Relaxed structures: SnTe

Films of SnTe with (001) faces were cut to different thicknesses. Each has the bulk's composition, and bare surfaces. The in-plane lattice was held at the bulk's, and all atoms relaxed.

The (001) surface of SnTe (Fm-3m), 9.6 Å film, relaxed in PBE (Quantum ESPRESSO):
6
Lattice="4.5208 0 0 0 4.5208 0 0 0 19.4125" pbc="T T F"
Te 0 0 6.559
Sn 2.26 2.26 6.656
Sn 0 0 9.706
Te 2.26 2.26 9.706
Sn 2.26 2.26 12.757
Te 0 0 12.854

The (001) surface of SnTe (Fm-3m), 12.8 Å film, relaxed in PBE (Quantum ESPRESSO):
8
Lattice="4.5208 0 0 0 4.5208 0 0 0 22.6187" pbc="T T F"
Te 0 0 6.452
Sn 2.26 2.26 6.701
Sn 0 0 9.452
Te 2.26 2.26 9.673
Te 0 0 12.945
Sn 2.26 2.26 13.167
Sn 0 0 15.917
Te 2.26 2.26 16.166

The (001) surface of SnTe (Fm-3m), 16.0 Å film, relaxed in PBE (Quantum ESPRESSO):
10
Lattice="4.5208 0 0 0 4.5208 0 0 0 25.825" pbc="T T F"
Te 0 0 6.529
Sn 2.26 2.26 6.684
Sn 0 0 9.595
Te 2.26 2.26 9.689
Te 0 0 12.912
Sn 2.26 2.26 12.912
Te 2.26 2.26 16.136
Sn 0 0 16.23
Sn 2.26 2.26 19.141
Te 0 0 19.296

The (001) surface of SnTe (Fm-3m), 19.2 Å film, relaxed in PBE (Quantum ESPRESSO):
12
Lattice="4.5208 0 0 0 4.5208 0 0 0 29.0312" pbc="T T F"
Te 0 0 6.466
Sn 2.26 2.26 6.687
Sn 0 0 9.486
Te 2.26 2.26 9.668
Te 0 0 12.906
Sn 2.26 2.26 13.057
Sn 0 0 15.974
Te 2.26 2.26 16.125
Te 0 0 19.363
Sn 2.26 2.26 19.545
Sn 0 0 22.344
Te 2.26 2.26 22.565
